Relaxed structures: Ga4AlN4P

One point defect at a time was put into Ga4AlN4P: N vacancy (site 2 of 4); Ga vacancy (site 1 of 4). The perfect cell has 30 atoms. Its lattice was held, and the atoms relaxed.

Ga4AlN4P (R3m), relaxed in PBEsol (VASP):
{"group": "R3m", "cell": {"a": 3.269, "c": 41.22}, "sites": [["Al", "3a", 0, 0, 0.4096], ["Ga", "3a", 0, 0, 0.1996], ["Ga", "3a", 0, 0, 0.5952], ["Ga", "3a", 0, 0, 0.804], ["Ga", "3a", 0, 0, 0.9904], ["N", "3a", 0, 0, 0.1521], ["N", "3a", 0, 0, 0.5478], ["N", "3a", 0, 0, 0.7558], ["N", "3a", 0, 0, 0.9435], ["P", "3a", 0, 0, 0.3521]]}

A neutral N vacancy (site 2 of 4) in Ga4AlN4P (R3m), 30-atom cell, relaxed in PBEsol (VASP):
29
Lattice="-4.9029 -2.8307 0 4.9029 -2.8307 0 1.6343 0.9436 13.74" pbc="T T T"
Ga -1.637 -2.832 0.406
Ga 1.636 -2.832 0.409
Ga 4.903 -2.828 0.409
N -1.639 -2.833 2.339
N 1.639 -2.833 2.34
N 4.903 -2.826 2.34
Ga 0 -3.763 2.979
Ga -1.625 -0.949 2.979
Ga 1.625 -0.949 2.979
N 0 -3.764 4.925
N -1.626 -0.949 4.925
N 1.626 -0.949 4.925
Ga -3.268 -1.887 5.541
Ga 3.269 -1.887 5.541
Ga 0 -1.887 5.662
N -3.269 -1.887 7.486
N 3.269 -1.887 7.486
Ga -1.59 -2.805 8.015
Ga 1.589 -2.805 8.014
Ga 0 -0.052 8.014
N -1.625 -2.825 10.051
N 1.625 -2.825 10.051
N 0.001 -0.011 10.051
Al 0 -3.775 10.534
Al 3.268 -3.773 10.534
Al 1.636 -0.943 10.536
P 0 -3.776 12.949
P 3.267 -3.773 12.949
P 1.636 -0.943 12.955

A neutral Ga vacancy (site 1 of 4) in Ga4AlN4P (R3m), 30-atom cell, relaxed in PBEsol (VASP):
29
Lattice="-4.9029 -2.8307 0 4.9029 -2.8307 0 1.6343 0.9436 13.74" pbc="T T T"
Ga -1.757 -2.896 0.394
Ga 1.626 -2.697 0.393
N -1.681 -2.828 2.307
N 1.605 -2.798 2.306
N 4.871 -2.817 2.38
Ga -0.032 -3.821 2.902
Ga 3.288 -3.729 2.902
Ga 1.542 -0.894 2.938
N -0.019 -3.75 4.902
N 3.232 -3.774 4.902
N 1.622 -0.941 4.922
Ga 1.61 -4.711 5.503
Ga -0.026 -1.875 5.498
Ga 3.255 -1.881 5.494
N 1.626 -4.719 7.5
N -0.015 -1.884 7.487
N 3.261 -1.884 7.485
Ga -1.636 -2.835 8.099
Ga 1.624 -2.825 8.079
Ga 4.89 -2.831 8.086
N -1.617 -2.845 10.13
N 1.635 -2.824 10.076
N -0.008 -0.01 10.08
Al 0.033 -3.797 10.645
Al 3.264 -3.769 10.627
Al 1.624 -0.95 10.627
P 2.912 -3.787 13.028
P 1.465 -0.635 13.028
P 0.563 -4.103 13.052
